Computed properties of Co3Pt3Ni2 (Fmmm)

Co3Pt3Ni2 was modelled from Co3Ni (Pm-3m) by replacing 50% of the Co by Pt in an ordered pattern.

How was it computed?
r2SCAN: meta-GGA DFT, gave the structure
HSE06: hybrid DFT, relaxed for itself
PBEsol: plane-wave DFT, relaxed for itself

Computing times, on virtual CPUs of a shared AMD EPYC server
Method | k-points | One run
r2SCAN | 10×10×10 | 2.4 min on 2 CPUs
PBEsol | 10×10×10 | 1.9 min on 2 CPUs
r2SCAN (second run) | 10×10×10 | 2.2 min on 2 CPUs
HSEsol | 8×8×8 | 2.1 min on 16 CPUs
HSE06 | 8×8×8 | 2.1 min on 16 CPUs
PBEsol+DMFT (w2dynamics) | 8×8×8 | not given
One run is the wall time to compute the 8-atom cell from scratch, at fixed geometry with those k-points, plus any analysis of its bands, orbitals and charges, which differs between methods. DMFT's k-points and times are for primitive cells, which can have fewer atoms, and one run covers its bands and all the iterations of its loop.

r2SCAN tends to overstate a metal's moments. HSE06 tends to make a metal's bands too wide and its moments too large, so a GGA is often nearer to measurement. The density of states is a broadened average over interpolated bands, and can be 20% or more from the value at the Fermi level itself. Bulk Co3Pt3Ni2 was computed with parallel spins. At its relaxed geometry under PBEsol, the lower of two antiparallel starts ends about 80 meV per magnetic atom higher, and no other order was tried.

Where are the atoms?
The crystal is orthorhombic (Fmmm). Its primitive cell in extended XYZ format, in Å:
8
Lattice="3.8042 0 3.542 0 3.7864 3.542 0 -3.7864 3.542" pbc="T T T"
Pt 0 1.893 1.771
Pt 0 -1.893 1.771
Pt 1.902 0 1.771
Co 1.902 0 5.313
Co 1.902 -1.893 3.542
Co 1.902 1.893 3.542
Ni 0 0 0
Ni 0 0 3.542

What does the calculation predict?
Formation energy (eV/atom): r2SCAN gives −0.120, HSE06 gives −0.430, PBEsol gives −0.050
Spin moment per atom (μB): r2SCAN gives 1.13, HSE06 gives 1.21, PBEsol gives 1.01
Volume per atom (Å³): r2SCAN gives 12.76, HSE06 gives 13.45, PBEsol gives 12.38
Bulk modulus (GPa): PBEsol gives 246
Density of states within 0.4 eV of E_F (states/eV per atom): r2SCAN gives 0.74, HSE06 gives 0.24, PBEsol gives 1.23

It has no band gap in r2SCAN, and the states at the Fermi level are mainly Co d and Ni d. It has none in HSEsol or HSE06 either. Dynamical mean-field theory (PBEsol+DMFT in w2dynamics; U = 7.3 eV and J = 0.88 eV on Co d; U = 8.5 eV and J = 0.93 eV on Ni d) describes the paramagnet at 600 K. Such results depend on U and J. The paramagnet is a metal whose quasiparticles are damped, so its mass enhancement is rough. It has a mass enhancement of 4.5 and unscreened d moments of up to 1.8 μB.

What is known of its stability?
At 0 K, r2SCAN finds no imaginary vibration at the zone centre.